Computed properties of MgRhPdGa (F-43m)

The starting structure is a calculated one from the Alexandria database (agm001362978).

r2SCAN: meta-GGA DFT (our DFT code), gave the structure
HSE06: hybrid DFT (our DFT code), relaxed for itself

Computing times, on virtual CPUs of a shared AMD EPYC server
Method | k-points | One run
r2SCAN (our DFT code) | 10×10×10 | 27 s on 1 CPU
r2SCAN (GPAW) | 10×10×10 | not given
r2SCAN+SOC (our DFT code) | 10×10×10 | 40 s on 1 CPU
HSE06 (our DFT code) | 8×8×8 | 54 s on 2 CPUs
HSE12s (our DFT code) | 8×8×8 | 61 s on 2 CPUs
One run is the wall time to compute the 4-atom cell from scratch, at fixed geometry with those k-points, plus any analysis of its bands, orbitals and charges, which differs between methods.

The plasma energy is the unscreened one, from the bands' slopes on the Fermi surface, which was sampled on a fine grid of its own, and not on the k-mesh. It is not the plasmon's energy, which is shifted by transitions between bands. Among metals that have been measured, Drude fits to optical data mostly come within 10% of such values for simple and noble metals. They are up to about 40% lower for transition metals and their compounds, and lower still for strongly correlated ones. The product ρλ of resistivity and mean free path follows from the Fermi surface alone, which was sampled on a fine grid of its own, and not on the k-mesh. It assumes one mean free path λ for all electrons, and gives neither ρ nor λ by itself. The smaller it is, the less resistivity a thin film's or wire's surfaces add. As a guide to real films it is rough: among metals that have been measured, fits to resistivity against thickness match it for some, and are larger for most, at times tenfold. HSE06 tends to make a metal's bands too wide and its moments too large, so a GGA is often nearer to measurement.

The crystal is cubic (F-43m). Its primitive cell in JSON:
{"lattice_angstrom": [[0.0, 3.0584, 3.0584], [3.0584, 0.0, 3.0584], [3.0584, 3.0584, 0.0]], "species": ["Mg", "Ga", "Rh", "Pd"], "fractional": [[0.0, 0.0, 0.0], [0.5, 0.5, 0.5], [0.75, 0.75, 0.75], [0.25, 0.25, 0.25]]}

Formation energy (eV/atom): r2SCAN gives −0.720, HSE06 gives −0.886
Volume per atom (Å³): r2SCAN gives 14.30, HSE06 gives 14.29
Drude plasma energy (mean over directions), in eV: r2SCAN gives 5.53
Resistivity times mean free path, ρλ (mean over directions), in 10⁻¹⁶ Ω m²: r2SCAN gives 12.73

It has no band gap in r2SCAN. It has none in HSE06 or HSE12s either.

At 0 K, local-orbital optB88-vdW in the program SIESTA finds no imaginary vibration at the zone centre.